Relaxed structures: ZrTiO4

Biaxial strain was applied to ZrTiO4 in the (100) plane. Positive strain is tensile. Indices refer to the conventional cell of the ordered crystal (Cmmm). On the tetragonal axes of the simpler crystal in which Ti and Zr aren't told apart, (100) is of the type {110}. The atoms and the rest of the lattice relaxed, so that the only stress is the imposed one.

ZrTiO4 (Cmmm), -2.4% biaxial strain in the (100) plane, relaxed in PBE (VASP):
{"group": "Cmmm", "cell": {"a": 6.617, "b": 6.783, "c": 3.058}, "sites": [["O", "4g", 0.1865, 0, 0], ["O", "4j", 0, 0.2927, 0.5], ["Ti", "2d", 0, 0, 0.5], ["Zr", "2b", 0, 0.5, 0]]}

ZrTiO4 (Cmmm), -2.4% biaxial strain in the (100) plane, other dimensions held, relaxed in PBE (VASP):
{"group": "Cmmm", "cell": {"a": 6.617, "b": 6.708, "c": 3.058}, "sites": [["O", "4g", 0.1868, 0, 0], ["O", "4j", 0, 0.2925, 0.5], ["Ti", "2d", 0, 0, 0.5], ["Zr", "2b", 0, 0.5, 0]]}
